Relaxed structures: Sr2MnRh4Sb3

The amount of Bi in Sr2MnRh4Sb3 was varied, by putting it in place of one Sb atom (4-fold site) in cells of 50 and 20 atoms. In each cell the atoms and the lattice relaxed.

Sr2MnRh4Sb3 (P-4m2), spin-polarized, not the ground state, relaxed in PBEsol:
{"group": "P-4m2", "cell": {"a": 4.333, "c": 10.987}, "sites": [["Mn", "1a", 0, 0, 0], ["Rh", "1c", 0.5, 0.5, 0.5], ["Rh", "1d", 0, 0, 0.5], ["Rh", "2g", 0, 0.5, 0.8697], ["Sb", "1b", 0.5, 0.5, 0], ["Sb", "2g", 0, 0.5, 0.6336], ["Sr", "2g", 0, 0.5, 0.2445]]}

Sr2MnRh4Sb3 (P-4m2), spin-polarized, not the ground state, relaxed in HSE06:
{"group": "P-4m2", "cell": {"a": 4.378, "c": 11.014}, "sites": [["Mn", "1a", 0, 0, 0], ["Rh", "1c", 0.5, 0.5, 0.5], ["Rh", "1d", 0, 0, 0.5], ["Rh", "2g", 0, 0.5, 0.8671], ["Sb", "1b", 0.5, 0.5, 0], ["Sb", "2g", 0, 0.5, 0.6316], ["Sr", "2g", 0, 0.5, 0.2475]]}

Bi substituting for Sb (4-fold site) in Sr2MnRh4Sb3 (P-4m2), 6.67% Bi, spin-polarized, not the ground state, relaxed in r2SCAN:
{"group": "P-4", "cell": {"a": 9.812, "c": 11.087}, "sites": [["Bi", "1a", 0, 0, 0], ["Mn", "1c", 0.5, 0.5, 0], ["Mn", "4h", 0.1008, 0.3015, 0], ["Rh", "1b", 0, 0, 0.5], ["Rh", "1d", 0.5, 0.5, 0.5], ["Rh", "2g", 0, 0.5, 0.1318], ["Rh", "4h", 0.1002, 0.3003, 0.4999], ["Rh", "4h", 0.1031, 0.7937, 0.8663], ["Rh", "4h", 0.1999, 0.5998, 0.4997], ["Rh", "4h", 0.2999, 0.4009, 0.8684], ["Sb", "2g", 0, 0.5, 0.3679], ["Sb", "4h", 0.1, 0.7998, 0.6312], ["Sb", "4h", 0.2008, 0.5991, 0.0019], ["Sb", "4h", 0.3001, 0.4, 0.6318], ["Sr", "2g", 0, 0.5, 0.7535], ["Sr", "4h", 0.1002, 0.7997, 0.2479], ["Sr", "4h", 0.3004, 0.3999, 0.247]]}

Bi substituting for Sb (4-fold site) in Sr2MnRh4Sb3 (P-4m2), 6.67% Bi, spin-polarized, not the ground state, relaxed in PBEsol:
{"group": "P-4", "cell": {"a": 9.683, "c": 11.044}, "sites": [["Bi", "1a", 0, 0, 0], ["Mn", "1c", 0.5, 0.5, 0], ["Mn", "4h", 0.1006, 0.3019, 0], ["Rh", "1b", 0, 0, 0.5], ["Rh", "1d", 0.5, 0.5, 0.5], ["Rh", "2g", 0, 0.5, 0.131], ["Rh", "4h", 0.1002, 0.3004, 0.5], ["Rh", "4h", 0.103, 0.7941, 0.8669], ["Rh", "4h", 0.2001, 0.5997, 0.4996], ["Rh", "4h", 0.2999, 0.4009, 0.8691], ["Sb", "2g", 0, 0.5, 0.3664], ["Sb", "4h", 0.1001, 0.7997, 0.6325], ["Sb", "4h", 0.2008, 0.5993, 0.0017], ["Sb", "4h", 0.3002, 0.4001, 0.6333], ["Sr", "2g", 0, 0.5, 0.7555], ["Sr", "4h", 0.1003, 0.7998, 0.2461], ["Sr", "4h", 0.3003, 0.3999, 0.245]]}

Bi substituting for Sb (4-fold site) in Sr2MnRh4Sb3 (P-4m2), 16.7% Bi, spin-polarized, not the ground state, relaxed in r2SCAN:
{"group": "I-42m", "cell": {"a": 6.232, "c": 22.14}, "sites": [["Bi", "2a", 0, 0, 0], ["Mn", "4c", 0, 0.5, 0], ["Rh", "4d", 0, 0.5, 0.25], ["Rh", "4e", 0, 0, 0.2498], ["Rh", "8i", 0.2436, 0.2436, 0.5673], ["Sb", "2b", 0, 0, 0.5], ["Sb", "8i", 0.2498, 0.2498, 0.6847], ["Sr", "8i", 0.2496, 0.2496, 0.3758]]}

Bi substituting for Sb (4-fold site) in Sr2MnRh4Sb3 (P-4m2), 16.7% Bi, spin-polarized, not the ground state, relaxed in PBEsol:
{"group": "I-42m", "cell": {"a": 6.133, "c": 22.161}, "sites": [["Bi", "2a", 0, 0, 0], ["Mn", "4c", 0, 0.5, 0], ["Rh", "4d", 0, 0.5, 0.25], ["Rh", "4e", 0, 0, 0.2498], ["Rh", "8i", 0.2438, 0.2438, 0.5671], ["Sb", "2b", 0, 0, 0.5], ["Sb", "8i", 0.2498, 0.2498, 0.6839], ["Sr", "8i", 0.2497, 0.2497, 0.3769]]}

Bi substituting for Sb (4-fold site) in Sr2MnRh4Sb3 (P-4m2), 16.7% Bi, spin-polarized, not the ground state, relaxed in HISS:
{"group": "I-42m", "cell": {"a": 6.304, "c": 21.572}, "sites": [["Bi", "2a", 0, 0, 0], ["Mn", "4c", 0, 0.5, 0], ["Rh", "4d", 0, 0.5, 0.25], ["Rh", "4e", 0, 0, 0.2499], ["Rh", "8i", 0.2433, 0.2433, 0.5676], ["Sb", "2b", 0, 0, 0.5], ["Sb", "8i", 0.2499, 0.2499, 0.6871], ["Sr", "8i", 0.2494, 0.2494, 0.3732]]}

Bi substituting for Sb (4-fold site) in Sr2MnRh4Sb3 (P-4m2), 16.7% Bi, spin-polarized, not the ground state, relaxed in HSE06:
{"group": "I-42m", "cell": {"a": 6.277, "c": 21.805}, "sites": [["Bi", "2a", 0, 0, 0], ["Mn", "4c", 0, 0.5, 0], ["Rh", "4d", 0, 0.5, 0.25], ["Rh", "4e", 0, 0, 0.2498], ["Rh", "8i", 0.2434, 0.2434, 0.5676], ["Sb", "2b", 0, 0, 0.5], ["Sb", "8i", 0.2499, 0.2499, 0.6862], ["Sr", "8i", 0.2495, 0.2495, 0.3743]]}
